Relaxed structures: Pt3Al

In Pt3Al, one Al atom in 8 was replaced by Ge, Cd or Sn. All runs used one cell of 32 atoms, in which the atoms and the lattice relaxed.

Pt3Al (I4/mcm), relaxed in PBE (VASP):
{"group": "I4/mcm", "cell": {"a": 5.507, "c": 7.951}, "sites": [["Al", "4b", 0, 0.5, 0.25], ["Pt", "4a", 0, 0, 0.25], ["Pt", "8h", 0.2101, 0.2899, 0]]}

Ge substituting for Al in Pt3Al (I4/mcm), 1 in 8, relaxed in PBE (VASP):
{"group": "I-4m2", "cell": {"a": 7.803, "c": 15.909}, "sites": [["Al", "2a", 0, 0, 0], ["Al", "2b", 0, 0, 0.5], ["Al", "2c", 0, 0.5, 0.25], ["Al", "4e", 0, 0, 0.2504], ["Al", "4f", 0, 0.5, 0.5003], ["Ge", "2d", 0, 0.5, 0.75], ["Pt", "8g", 0.2487, 0.2487, 0], ["Pt", "8h", 0.2475, 0.2525, 0.25], ["Pt", "8i", 0, 0.2072, 0.6234], ["Pt", "8i", 0, 0.2094, 0.125], ["Pt", "8i", 0, 0.2907, 0.3757], ["Pt", "8i", 0, 0.2911, 0.8739]]}

Cd substituting for Al in Pt3Al (I4/mcm), 1 in 8, relaxed in PBE (VASP):
{"group": "I-4m2", "cell": {"a": 7.841, "c": 15.876}, "sites": [["Al", "2a", 0, 0, 0], ["Al", "2b", 0, 0, 0.5], ["Al", "2c", 0, 0.5, 0.25], ["Al", "4e", 0, 0, 0.2486], ["Al", "4f", 0, 0.5, 0.5017], ["Cd", "2d", 0, 0.5, 0.75], ["Pt", "8g", 0.2462, 0.2462, 0.5], ["Pt", "8h", 0.2434, 0.2566, 0.25], ["Pt", "8i", 0, 0.2159, 0.6257], ["Pt", "8i", 0, 0.22, 0.1235], ["Pt", "8i", 0, 0.2722, 0.8806], ["Pt", "8i", 0, 0.2842, 0.3763]]}

Sn substituting for Al in Pt3Al (I4/mcm), 1 in 8, relaxed in PBE (VASP):
{"group": "I-4m2", "cell": {"a": 7.844, "c": 15.89}, "sites": [["Al", "2a", 0, 0, 0], ["Al", "2b", 0, 0, 0.5], ["Al", "2c", 0, 0.5, 0.25], ["Al", "4e", 0, 0, 0.2492], ["Al", "4f", 0, 0.5, 0.5001], ["Pt", "8g", 0.2479, 0.2479, 0.5], ["Pt", "8h", 0.245, 0.255, 0.25], ["Pt", "8i", 0, 0.2139, 0.6242], ["Pt", "8i", 0, 0.2184, 0.1238], ["Pt", "8i", 0, 0.2765, 0.8788], ["Pt", "8i", 0, 0.2845, 0.3756], ["Sn", "2d", 0, 0.5, 0.75]]}
